Relaxed structures: NaNbO3

Biaxial strain was applied to NaNbO3 in the (0001) plane. Positive strain is tensile. The atoms and the rest of the lattice relaxed, so that the only stress is the imposed one.

NaNbO3 (R3m), -1.5% biaxial strain in the (0001) plane, relaxed in PBE (ABINIT) (doubtful):
{"group": "R3m", "cell": {"a": 5.547, "c": 7.061}, "sites": [["Na", "3a", 0, 0, 0.4775], ["Nb", "3a", 0, 0, 0.9964], ["O", "9b", 0.1693, 0.3385, 0.8608]]}

NaNbO3 (R3m), -0.75% biaxial strain in the (0001) plane, relaxed in PBE (ABINIT) (doubtful):
{"group": "R3m", "cell": {"a": 5.589, "c": 7.013}, "sites": [["Na", "3a", 0, 0, 0.4784], ["Nb", "3a", 0, 0, 0.9959], ["O", "9b", 0.1688, 0.3376, 0.8607]]}

NaNbO3 (R3m), +0.75% biaxial strain in the (0001) plane, relaxed in PBE (ABINIT) (doubtful):
{"group": "R3m", "cell": {"a": 5.674, "c": 6.926}, "sites": [["Na", "3a", 0, 0, 0.5199], ["Nb", "3a", 0, 0, 0.0053], ["O", "9b", 0.0023, 0.5011, 0.4728]]}

NaNbO3 (R3m), +1.5% biaxial strain in the (0001) plane, relaxed in PBE (ABINIT) (doubtful):
{"group": "R3m", "cell": {"a": 5.716, "c": 6.887}, "sites": [["Na", "3a", 0, 0, 0.5192], ["Nb", "3a", 0, 0, 0.006], ["O", "9b", 0.0011, 0.5006, 0.4728]]}

NaNbO3 (R3m), +1.5% biaxial strain in the (0001) plane, other dimensions held, relaxed in PBE (ABINIT) (doubtful):
{"group": "R3m", "cell": {"a": 5.716, "c": 6.969}, "sites": [["Na", "3a", 0, 0, 0.523], ["Nb", "3a", 0, 0, 0.0066], ["O", "9b", 0.0008, 0.5004, 0.4713]]}
